Relaxed structures: ZnO

Hydrostatic pressure was applied to ZnO. The atoms and the lattice relaxed at each pressure.

ZnO (F-43m), at 2 GPa, relaxed in PBEsol (VASP):
{"group": "F-43m", "cell": {"a": 4.539}, "sites": [["O", "4d", 0.25, 0.25, 0.75], ["Zn", "4a", 0, 0, 0]]}

ZnO (F-43m), at 2 GPa, relaxed in LDA (Quantum ESPRESSO):
{"group": "F-43m", "cell": {"a": 4.478}, "sites": [["O", "4d", 0.25, 0.25, 0.75], ["Zn", "4a", 0, 0, 0]]}

ZnO (F-43m), at 4 GPa, relaxed in PBEsol (VASP):
{"group": "F-43m", "cell": {"a": 4.52}, "sites": [["O", "4d", 0.25, 0.25, 0.75], ["Zn", "4a", 0, 0, 0]]}

ZnO (F-43m), at 4 GPa, relaxed in LDA (Quantum ESPRESSO):
{"group": "F-43m", "cell": {"a": 4.461}, "sites": [["O", "4d", 0.25, 0.25, 0.75], ["Zn", "4a", 0, 0, 0]]}

ZnO (F-43m), at 8 GPa, relaxed in PBEsol (VASP):
{"group": "F-43m", "cell": {"a": 4.485}, "sites": [["O", "4d", 0.25, 0.25, 0.75], ["Zn", "4a", 0, 0, 0]]}

ZnO (F-43m), at 8 GPa, relaxed in LDA (Quantum ESPRESSO):
{"group": "F-43m", "cell": {"a": 4.43}, "sites": [["O", "4d", 0.25, 0.25, 0.75], ["Zn", "4a", 0, 0, 0]]}

ZnO (F-43m), at 8 GPa, relaxed in SCAN (GPAW):
{"group": "F-43m", "cell": {"a": 4.474}, "sites": [["O", "4d", 0.25, 0.25, 0.75], ["Zn", "4a", 0, 0, 0]]}
